Relaxed structures: Hg2SSe

In Hg2SSe, a fraction x of the Hg atoms was replaced by Zn. Every composition used one cell of 8 atoms with 4 of these sites, and the atoms and the lattice relaxed.

Hg2SSe (I-42d), relaxed in PBEsol (VASP):
{"group": "I-42d", "cell": {"a": 6.019, "c": 12.017}, "sites": [["Hg", "8d", 0.2352, 0.75, 0.625], ["S", "4b", 0, 0, 0.5], ["Se", "4a", 0, 0, 0]]}

Hg2SSe (I-42d), relaxed in TM (VASP):
{"group": "I-42d", "cell": {"a": 6.045, "c": 12.072}, "sites": [["Hg", "8d", 0.2356, 0.75, 0.625], ["S", "4b", 0, 0, 0.5], ["Se", "4a", 0, 0, 0]]}

Hg2SSe (I-42d), relaxed in HSE12s (VASP):
{"group": "I-42d", "cell": {"a": 6.036, "c": 12.095}, "sites": [["Hg", "8d", 0.2361, 0.75, 0.625], ["S", "4b", 0, 0, 0.5], ["Se", "4a", 0, 0, 0]]}

ZnHgSSe (Cc), relaxed in HSE12s (VASP):
{"group": "Cc", "cell": {"a": 8.222, "b": 8.222, "c": 7.043, "beta": 125.27}, "sites": [["Hg", "4a", 0.0078, 0.1293, 0.7498], ["S", "4a", 0.3892, 0.1111, 0.0003], ["Se", "4a", 0.36, 0.36, 0.4996], ["Zn", "4a", 0.493, 0.1153, 0.7502]]}

Zn2SSe (I-42d), relaxed in PBEsol (VASP):
{"group": "I-42d", "cell": {"a": 5.498, "c": 10.987}, "sites": [["S", "4b", 0, 0, 0.5], ["Se", "4a", 0, 0, 0], ["Zn", "8d", 0.233, 0.75, 0.625]]}

Zn2SSe (I-42d), relaxed in TM (VASP):
{"group": "I-42d", "cell": {"a": 5.505, "c": 11.005}, "sites": [["S", "4b", 0, 0, 0.5], ["Se", "4a", 0, 0, 0], ["Zn", "8d", 0.234, 0.75, 0.625]]}

Zn2SSe (I-42d), relaxed in HSE12s (VASP):
{"group": "I-42d", "cell": {"a": 5.563, "c": 11.119}, "sites": [["S", "4b", 0, 0, 0.5], ["Se", "4a", 0, 0, 0], ["Zn", "8d", 0.2343, 0.75, 0.625]]}
